Trigonal Cd4Hg2S5Te from first principles

This crystal was built from Cd4Zn2S5Te (P3m1; itself made from CdS by substitution) by replacing Zn by Hg.

How was it computed?
The geometry is from PBE (our DFT code, 420 eV cutoff) under symmetry constraints. Values from the machine-learned potential PET-MAD-S 1.6+D3(BJ) follow a separate relaxation.

Computing times, on virtual CPUs of a shared Intel Xeon (Granite Rapids) server
Method | k-points | One run
PBE (our DFT code) | 7×7×1 | 1.9 min on 1 CPU
r2SCAN (VASP) | 7×7×1 | not given
PET-MAD-S 1.6+D3(BJ) | n/a | under 1 s on 1 CPU
One run is the wall time to compute the 12-atom cell from scratch, at fixed geometry with those k-points, plus any analysis of its bands, orbitals and charges, which differs between methods.

The formation energy's elemental references include the S8 molecule.

Where are the atoms?
The crystal is trigonal (P3m1). Its primitive cell in fractional coordinates:
a, b, c = 4.279, 4.279, 21.051 Å; α, β, γ = 90°, 90°, 120°
S 0.3333 0.6667 0.3052
S 0.6667 0.3333 0.4649
S 0 0 0.6249
S 0.3333 0.6667 0.7847
S 0.6667 0.3333 0.9478
Hg 0.3333 0.6667 0.1838
Hg 0.6667 0.3333 0.8238
Cd 0 0 0.9849
Cd 0.6667 0.3333 0.3429
Cd 0 0 0.5029
Cd 0.3333 0.6667 0.6625
Te 0 0 0.1216

What does the calculation predict?
Formation energy (eV/atom): PBE gives −0.456, PET-MAD-S 1.6+D3(BJ) gives −0.610
Volume per atom (Å³): PBE gives 27.81, PET-MAD-S 1.6+D3(BJ) gives 26.58
Bulk modulus (GPa): PBE gives 48, PET-MAD-S 1.6+D3(BJ) gives 56
Highest TO phonon at Γ (cm⁻¹): PBE gives 274, PET-MAD-S 1.6+D3(BJ) gives 297

It has no band gap in PBE. The force field Stillinger-Weber disagrees on the highest TO phonon at Γ, giving 374 cm⁻¹.

What is known of its stability?
At 0 K, PBE finds no imaginary vibration at the zone centre.